Relaxed structures: CaO3

Biaxial strain was applied to CaO3 in the (001) plane. Positive strain is tensile. The atoms and the rest of the lattice relaxed, so that the only stress is the imposed one.

CaO3 (Aea2), +0.5% biaxial strain in the (001) plane, relaxed in r2SCAN (our DFT code):
{"group": "Aea2", "cell": {"a": 5.685, "b": 6.11, "c": 5.579}, "sites": [["Ca", "4a", 0, 0, 0.003], ["O", "4a", 0, 0, 0.4684], ["O", "8b", 0.1314, 0.146, 0.6226]]}

CaO3 (Aea2), +0.5% biaxial strain in the (001) plane, relaxed in PBEsol (our DFT code):
{"group": "Aea2", "cell": {"a": 5.671, "b": 6.071, "c": 5.565}, "sites": [["Ca", "4a", 0, 0, 0.0028], ["O", "4a", 0, 0, 0.4685], ["O", "8b", 0.1321, 0.1459, 0.6226]]}

CaO3 (Aea2), +0.5% biaxial strain in the (001) plane, relaxed in LDA (SIESTA):
{"group": "Aea2", "cell": {"a": 5.523, "b": 6.069, "c": 5.459}, "sites": [["Ca", "4a", 0, 0, 0.0034], ["O", "4a", 0, 0, 0.4661], ["O", "8b", 0.1309, 0.1497, 0.6235]]}

CaO3 (Aea2), +1% biaxial strain in the (001) plane, relaxed in r2SCAN (our DFT code):
{"group": "Aea2", "cell": {"a": 5.713, "b": 6.141, "c": 5.553}, "sites": [["Ca", "4a", 0, 0, 0.0045], ["O", "4a", 0, 0, 0.4676], ["O", "8b", 0.1309, 0.1454, 0.6222]]}

CaO3 (Aea2), +1% biaxial strain in the (001) plane, relaxed in PBEsol (our DFT code):
{"group": "Aea2", "cell": {"a": 5.699, "b": 6.102, "c": 5.538}, "sites": [["Ca", "4a", 0, 0, 0.0044], ["O", "4a", 0, 0, 0.4677], ["O", "8b", 0.1316, 0.1453, 0.6222]]}

CaO3 (Aea2), +1% biaxial strain in the (001) plane, relaxed in LDA (SIESTA):
{"group": "Aea2", "cell": {"a": 5.551, "b": 6.099, "c": 5.437}, "sites": [["Ca", "4a", 0, 0, 0.0048], ["O", "4a", 0, 0, 0.4654], ["O", "8b", 0.1305, 0.1491, 0.6232]]}

CaO3 (Aea2), +1.5% biaxial strain in the (001) plane, relaxed in r2SCAN (our DFT code):
{"group": "Aea2", "cell": {"a": 5.741, "b": 6.171, "c": 5.53}, "sites": [["Ca", "4a", 0, 0, 0.0058], ["O", "4a", 0, 0, 0.4669], ["O", "8b", 0.1304, 0.1448, 0.6219]]}

CaO3 (Aea2), +1.5% biaxial strain in the (001) plane, relaxed in PBEsol (our DFT code):
{"group": "Aea2", "cell": {"a": 5.728, "b": 6.132, "c": 5.513}, "sites": [["Ca", "4a", 0, 0, 0.0058], ["O", "4a", 0, 0, 0.4669], ["O", "8b", 0.1311, 0.1447, 0.6219]]}

CaO3 (Aea2), +1.5% biaxial strain in the (001) plane, relaxed in LDA (VASP):
{"group": "Aea2", "cell": {"a": 5.576, "b": 6.124, "c": 5.388}, "sites": [["Ca", "4a", 0, 0, 0.0076], ["O", "4a", 0, 0, 0.464], ["O", "8b", 0.1294, 0.1481, 0.6224]]}

CaO3 (Aea2), +1.5% biaxial strain in the (001) plane, other dimensions held, relaxed in r2SCAN (our DFT code):
{"group": "Aea2", "cell": {"a": 5.741, "b": 6.171, "c": 5.607}, "sites": [["Ca", "4a", 0, 0, 0.004], ["O", "4a", 0, 0, 0.4687], ["O", "8b", 0.1307, 0.1447, 0.6219]]}

CaO3 (Aea2), +1.5% biaxial strain in the (001) plane, other dimensions held, relaxed in PBEsol (our DFT code):
{"group": "Aea2", "cell": {"a": 5.728, "b": 6.132, "c": 5.595}, "sites": [["Ca", "4a", 0, 0, 0.0038], ["O", "4a", 0, 0, 0.4689], ["O", "8b", 0.1314, 0.1446, 0.6219]]}

CaO3 (Aea2), +1.5% biaxial strain in the (001) plane, other dimensions held, relaxed in LDA (SIESTA):
{"group": "Aea2", "cell": {"a": 5.578, "b": 6.129, "c": 5.485}, "sites": [["Ca", "4a", 0, 0, 0.0045], ["O", "4a", 0, 0, 0.4663], ["O", "8b", 0.1303, 0.1484, 0.6228]]}
